Relaxed structures from a DFT study of InGaZnO4 (R3m) with Sb on 25% of the In sites (3.1×10²¹ cm⁻³); crystal with Ga and Zn in separate layers, periodic array of neutral dopants, at the undoped r2SCAN lattice

They can include metastable forms, forms that only their symmetry keeps from distorting, and reference structures, such as a clean host or a free molecule. Many lattices were held, and may come from another functional.

A doped cell (Ga4In3Zn4SbO16), relaxed in r2SCAN on the undoped crystal's lattice:
{"group": "R3m", "cell": {"a": 6.621, "c": 25.765}, "sites": [["Ga", "3a", 0, 0, 0.5691], ["Ga", "9b", 0.1668, 0.3336, 0.9021], ["In", "9b", 0.1669, 0.3339, 0.1178], ["O", "3a", 0, 0, 0.0766], ["O", "3a", 0, 0, 0.4934], ["O", "3a", 0, 0, 0.6459], ["O", "3a", 0, 0, 0.9006], ["O", "9b", 0.0029, 0.5014, 0.6446], ["O", "9b", 0.0147, 0.5074, 0.0752], ["O", "9b", 0.1671, 0.3341, 0.2368], ["O", "9b", 0.1715, 0.343, 0.8265], ["Sb", "3a", 0, 0, 0.7822], ["Zn", "3a", 0, 0, 0.0007], ["Zn", "9b", 0.0024, 0.5012, 0.9989]]}
